Computed properties of ZnInAl (P4/nmm)

This crystal was modelled from ZnInGa (P4/nmm) by replacing Ga by Al.

PBEsol: plane-wave DFT, gave the structure
HSE06: hybrid DFT, relaxed for itself
PET-OMAD-S: machine-learned potential, relaxed for itself

Computing times, on virtual CPUs of a shared Intel Xeon server
Method | k-points | One run
PBEsol | 9×9×5 | 37 s on 1 CPU
r2SCAN | 9×9×5 | 38 s on 1 CPU
HSE06 | 7×7×4 | 67 s on 2 CPUs
PET-OMAD-S | n/a | under 1 s on 1 CPU
One run is the wall time to compute the 6-atom cell from scratch, at fixed geometry with those k-points, plus any analysis of its bands, orbitals and charges, which differs between methods.

HSE06 tends to make a metal's bands too wide and its moments too large, so a GGA is often nearer to measurement. The density of states is a broadened average over interpolated bands, and can be 20% or more from the value at the Fermi level itself.

The crystal is tetragonal (P4/nmm). Its primitive cell in extended XYZ format, in Å:
6
Lattice="4.0522 0 0 0 4.0522 0 0 0 6.8862" pbc="T T T"
Zn 2.026 0 1.698
Zn 0 2.026 5.188
Al 0 0 0
Al 2.026 2.026 0
In 2.026 0 4.414
In 0 2.026 2.472

At 0 K, PBEsol finds no imaginary vibration at the zone centre. In PBEsol it is unstable against its elements.

Property | PBEsol | HSE06 | PET-OMAD-S
Formation energy (eV/atom) | 0.049 | 0.062 | 0.045
Volume per atom (Å³) | 18.85 | 19.84 | 18.96
Bulk modulus (GPa) | 62 | 50 | 60
Density of states at E_F (states/eV per atom) | 0.37 | 0.31 | n/a
Shear modulus (GPa) | 20 | 16 | 23
Debye temperature from elasticity (K) | 229 | 209 | 245
Highest phonon at Γ (cm⁻¹) | 269 | 250 | 279

It has no band gap in PBEsol, and the states at the Fermi level are mainly In p and Al p. It has none in HSE06 either.